Relaxed structures: LiMg7

In LiMg7, every Mg atom was replaced by Al, Zn, Cd or In. Each began in the structure of LiMg7, and the atoms and the lattice relaxed within its symmetry.

LiIn7 (P-6m2), held on the lattice of LiMg7, relaxed in PBEsol (VASP):
{"group": "P-6m2", "cell": {"a": 3.168, "c": 20.302}, "sites": [["In", "1f", "2/3", "1/3", 0.5], ["In", "2h", "1/3", "2/3", 0.1059], ["In", "2h", "1/3", "2/3", 0.3678], ["In", "2i", "2/3", "1/3", 0.2343], ["Li", "1e", "2/3", "1/3", 0]]}
